Relaxed structures: Cu3NbS4

In Cu3NbS4, every Cu atom was replaced by Li or Ag. Each began in the structure of Cu3NbS4, and the atoms and the lattice relaxed within its symmetry.

Cu3NbS4 (P-43m), relaxed in PBEsol (Quantum ESPRESSO):
{"group": "P-43m", "cell": {"a": 5.413}, "sites": [["Cu", "3d", 0, 0, 0.5], ["Nb", "1a", 0, 0, 0], ["S", "4e", 0.2459, 0.2459, 0.2459]]}

Cu3NbS4 (P-43m), relaxed in AM05+U (VASP):
{"group": "P-43m", "cell": {"a": 5.484}, "sites": [["Cu", "3d", 0, 0, 0.5], ["Nb", "1a", 0, 0, 0], ["S", "4e", 0.2416, 0.2416, 0.2416]]}

Li3NbS4 (P-43m), relaxed in AM05+U (VASP):
{"group": "P-43m", "cell": {"a": 6.108}, "sites": [["Li", "3d", 0, 0, 0.5], ["Nb", "1a", 0, 0, 0], ["S", "4e", 0.2149, 0.2149, 0.2149]]}

Li3NbS4 (P-43m), relaxed in r2SCAN (VASP):
{"group": "P-43m", "cell": {"a": 6.068}, "sites": [["Li", "3d", 0, 0, 0.5], ["Nb", "1a", 0, 0, 0], ["S", "4e", 0.2171, 0.2171, 0.2171]]}

Li3NbS4 (P-43m), relaxed in PBE (SIESTA):
{"group": "P-43m", "cell": {"a": 6.058}, "sites": [["Li", "3d", 0, 0, 0.5], ["Nb", "1a", 0, 0, 0], ["S", "4e", 0.218, 0.218, 0.218]]}

Ag3NbS4 (P-43m), relaxed in AM05+U (VASP):
{"group": "P-43m", "cell": {"a": 5.96}, "sites": [["Ag", "3d", 0, 0, 0.5], ["Nb", "1a", 0, 0, 0], ["S", "4e", 0.2264, 0.2264, 0.2264]]}

Ag3NbS4 (P-43m), relaxed in r2SCAN (VASP):
{"group": "P-43m", "cell": {"a": 6.045}, "sites": [["Ag", "3d", 0, 0, 0.5], ["Nb", "1a", 0, 0, 0], ["S", "4e", 0.2241, 0.2241, 0.2241]]}

Ag3NbS4 (P-43m), relaxed in PBE (SIESTA):
{"group": "P-43m", "cell": {"a": 6.058}, "sites": [["Ag", "3d", 0, 0, 0.5], ["Nb", "1a", 0, 0, 0], ["S", "4e", 0.2249, 0.2249, 0.2249]]}
